Relaxed structures: AgGaTe2

In AgGaTe2, every Ga atom was replaced by Al or Sc. Each began in the structure of AgGaTe2, and the atoms and the lattice relaxed within its symmetry.

AgGaTe2 (P-4m2), relaxed in LDA (Quantum ESPRESSO):
{"group": "P-4m2", "cell": {"a": 4.295, "c": 6.312}, "sites": [["Ag", "1a", 0, 0, 0], ["Ga", "1c", 0.5, 0.5, 0.5], ["Te", "2g", 0, 0.5, 0.2569]]}

AgAlTe2 (P-4m2), relaxed in LDA (Quantum ESPRESSO):
{"group": "P-4m2", "cell": {"a": 4.286, "c": 6.355}, "sites": [["Ag", "1a", 0, 0, 0], ["Al", "1c", 0.5, 0.5, 0.5], ["Te", "2g", 0, 0.5, 0.2591]]}

AgScTe2 (P-4m2), relaxed in LDA (Quantum ESPRESSO):
{"group": "P-4m2", "cell": {"a": 4.513, "c": 6.225}, "sites": [["Ag", "1a", 0, 0, 0], ["Sc", "1c", 0.5, 0.5, 0.5], ["Te", "2g", 0, 0.5, 0.2471]]}

AgAlTe2 (P-4m2), held on the lattice of AgGaTe2, relaxed in r2SCAN (VASP):
{"group": "P-4m2", "cell": {"a": 4.333, "c": 6.535}, "sites": [["Ag", "1a", 0, 0, 0], ["Al", "1c", 0.5, 0.5, 0.5], ["Te", "2g", 0, 0.5, 0.265]]}

AgAlTe2 (P-4m2), held on the lattice of AgGaTe2, relaxed in PBEsol (VASP):
{"group": "P-4m2", "cell": {"a": 4.332, "c": 6.377}, "sites": [["Ag", "1a", 0, 0, 0], ["Al", "1c", 0.5, 0.5, 0.5], ["Te", "2g", 0, 0.5, 0.2594]]}

AgAlTe2 (P-4m2), held on the lattice of AgGaTe2, relaxed in LDA (Quantum ESPRESSO):
{"group": "P-4m2", "cell": {"a": 4.295, "c": 6.313}, "sites": [["Ag", "1a", 0, 0, 0], ["Al", "1c", 0.5, 0.5, 0.5], ["Te", "2g", 0, 0.5, 0.2589]]}
